Relaxed structures: BiSbSeTe2

In a sheet of BiSbSeTe2, every Bi atom was replaced by Sc or As. Each began in the structure of BiSbSeTe2, and the atoms and the in-plane lattice relaxed within its symmetry.

A sheet of AsSbSeTe2, relaxed in PBEsol (GPAW):
5
Lattice="4.0283 0 0 -2.0142 3.4887 0 0 0 19.6498" pbc="T T F"
Te 2.014 1.163 6.552
As 0 0 8.112
Se 0 2.326 9.734
Sb 2.014 1.163 11.545
Te 0 0 13.341
